Relaxed structures: Mg2CdHg4Te7

In Mg2CdHg4Te7, every Cd atom was replaced by Zn or Pb. Each began in the structure of Mg2CdHg4Te7, and the atoms and the lattice relaxed within its symmetry.

Mg2CdHg4Te7 (R3m), relaxed in PBEsol (VASP):
{"group": "R3m", "cell": {"a": 4.602, "c": 78.343}, "sites": [["Cd", "3a", 0, 0, 0.7142], ["Hg", "3a", 0, 0, 0.2861], ["Hg", "3a", 0, 0, 0.4287], ["Hg", "3a", 0, 0, 0.5715], ["Hg", "3a", 0, 0, 0.8568], ["Mg", "3a", 0, 0, 0.0005], ["Mg", "3a", 0, 0, 0.1431], ["Te", "3a", 0, 0, 0.1074], ["Te", "3a", 0, 0, 0.2502], ["Te", "3a", 0, 0, 0.3927], ["Te", "3a", 0, 0, 0.5355], ["Te", "3a", 0, 0, 0.6781], ["Te", "3a", 0, 0, 0.8206], ["Te", "3a", 0, 0, 0.9648]]}

Mg2ZnHg4Te7 (R3m), relaxed in PBEsol (VASP):
{"group": "R3m", "cell": {"a": 4.553, "c": 77.941}, "sites": [["Hg", "3a", 0, 0, 0.2869], ["Hg", "3a", 0, 0, 0.4267], ["Hg", "3a", 0, 0, 0.5717], ["Hg", "3a", 0, 0, 0.8563], ["Mg", "3a", 0, 0, 0.0021], ["Mg", "3a", 0, 0, 0.1419], ["Te", "3a", 0, 0, 0.1061], ["Te", "3a", 0, 0, 0.251], ["Te", "3a", 0, 0, 0.3906], ["Te", "3a", 0, 0, 0.5356], ["Te", "3a", 0, 0, 0.6804], ["Te", "3a", 0, 0, 0.8201], ["Te", "3a", 0, 0, 0.9663], ["Zn", "3a", 0, 0, 0.7144]]}

Mg2ZnHg4Te7 (R3m), relaxed in r2SCAN (VASP):
{"group": "R3m", "cell": {"a": 4.584, "c": 78.532}, "sites": [["Hg", "3a", 0, 0, 0.1439], ["Hg", "3a", 0, 0, 0.4284], ["Hg", "3a", 0, 0, 0.5733], ["Hg", "3a", 0, 0, 0.713], ["Mg", "3a", 0, 0, 0.8581], ["Mg", "3a", 0, 0, 0.9978], ["Te", "3a", 0, 0, 0.0334], ["Te", "3a", 0, 0, 0.1802], ["Te", "3a", 0, 0, 0.3196], ["Te", "3a", 0, 0, 0.4645], ["Te", "3a", 0, 0, 0.6094], ["Te", "3a", 0, 0, 0.749], ["Te", "3a", 0, 0, 0.8937], ["Zn", "3a", 0, 0, 0.2856]]}

Mg2PbHg4Te7 (R3m), unstable to distortion according to a learned potential, relaxed in PBEsol (VASP):
{"group": "R3m", "cell": {"a": 4.615, "c": 81.337}, "sites": [["Hg", "3a", 0, 0, 0.1424], ["Hg", "3a", 0, 0, 0.4295], ["Hg", "3a", 0, 0, 0.5664], ["Hg", "3a", 0, 0, 0.7167], ["Mg", "3a", 0, 0, 0.0044], ["Mg", "3a", 0, 0, 0.8542], ["Pb", "3a", 0, 0, 0.2867], ["Te", "3a", 0, 0, 0.0389], ["Te", "3a", 0, 0, 0.1775], ["Te", "3a", 0, 0, 0.327], ["Te", "3a", 0, 0, 0.4644], ["Te", "3a", 0, 0, 0.6015], ["Te", "3a", 0, 0, 0.7516], ["Te", "3a", 0, 0, 0.8889]]}

Mg2PbHg4Te7 (R3m), unstable to distortion according to a learned potential, relaxed in r2SCAN (VASP):
{"group": "R3m", "cell": {"a": 4.648, "c": 82.09}, "sites": [["Hg", "3a", 0, 0, 0.1425], ["Hg", "3a", 0, 0, 0.4295], ["Hg", "3a", 0, 0, 0.5662], ["Hg", "3a", 0, 0, 0.7166], ["Mg", "3a", 0, 0, 0.0044], ["Mg", "3a", 0, 0, 0.8541], ["Pb", "3a", 0, 0, 0.2867], ["Te", "3a", 0, 0, 0.0388], ["Te", "3a", 0, 0, 0.1777], ["Te", "3a", 0, 0, 0.3273], ["Te", "3a", 0, 0, 0.4645], ["Te", "3a", 0, 0, 0.6014], ["Te", "3a", 0, 0, 0.7516], ["Te", "3a", 0, 0, 0.8886]]}

Mg2PbHg4Te7 (R3m), held on the lattice of Mg2CdHg4Te7, relaxed in HSE06 (VASP):
{"group": "R3m", "cell": {"a": 4.628, "c": 78.982}, "sites": [["Hg", "3a", 0, 0, 0.1423], ["Hg", "3a", 0, 0, 0.4291], ["Hg", "3a", 0, 0, 0.5659], ["Hg", "3a", 0, 0, 0.7161], ["Mg", "3a", 0, 0, 0.004], ["Mg", "3a", 0, 0, 0.8539], ["Pb", "3a", 0, 0, 0.2868], ["Te", "3a", 0, 0, 0.0389], ["Te", "3a", 0, 0, 0.1782], ["Te", "3a", 0, 0, 0.3276], ["Te", "3a", 0, 0, 0.4649], ["Te", "3a", 0, 0, 0.6017], ["Te", "3a", 0, 0, 0.7518], ["Te", "3a", 0, 0, 0.8889]]}

Mg2PbHg4Te7 (R3m), held on the lattice of Mg2CdHg4Te7, relaxed in PBEsol (VASP):
{"group": "R3m", "cell": {"a": 4.602, "c": 78.344}, "sites": [["Hg", "3a", 0, 0, 0.2839], ["Hg", "3a", 0, 0, 0.4341], ["Hg", "3a", 0, 0, 0.5709], ["Hg", "3a", 0, 0, 0.8577], ["Mg", "3a", 0, 0, 0.1462], ["Mg", "3a", 0, 0, 0.9961], ["Pb", "3a", 0, 0, 0.7131], ["Te", "3a", 0, 0, 0.111], ["Te", "3a", 0, 0, 0.2482], ["Te", "3a", 0, 0, 0.3982], ["Te", "3a", 0, 0, 0.5352], ["Te", "3a", 0, 0, 0.6725], ["Te", "3a", 0, 0, 0.8217], ["Te", "3a", 0, 0, 0.9611]]}

Mg2PbHg4Te7 (R3m), held on the lattice of Mg2CdHg4Te7, relaxed in r2SCAN (VASP):
{"group": "R3m", "cell": {"a": 4.635, "c": 78.999}, "sites": [["Hg", "3a", 0, 0, 0.1424], ["Hg", "3a", 0, 0, 0.4291], ["Hg", "3a", 0, 0, 0.5658], ["Hg", "3a", 0, 0, 0.7161], ["Mg", "3a", 0, 0, 0.0039], ["Mg", "3a", 0, 0, 0.8538], ["Pb", "3a", 0, 0, 0.2869], ["Te", "3a", 0, 0, 0.0388], ["Te", "3a", 0, 0, 0.1784], ["Te", "3a", 0, 0, 0.3277], ["Te", "3a", 0, 0, 0.4649], ["Te", "3a", 0, 0, 0.6017], ["Te", "3a", 0, 0, 0.7518], ["Te", "3a", 0, 0, 0.8888]]}
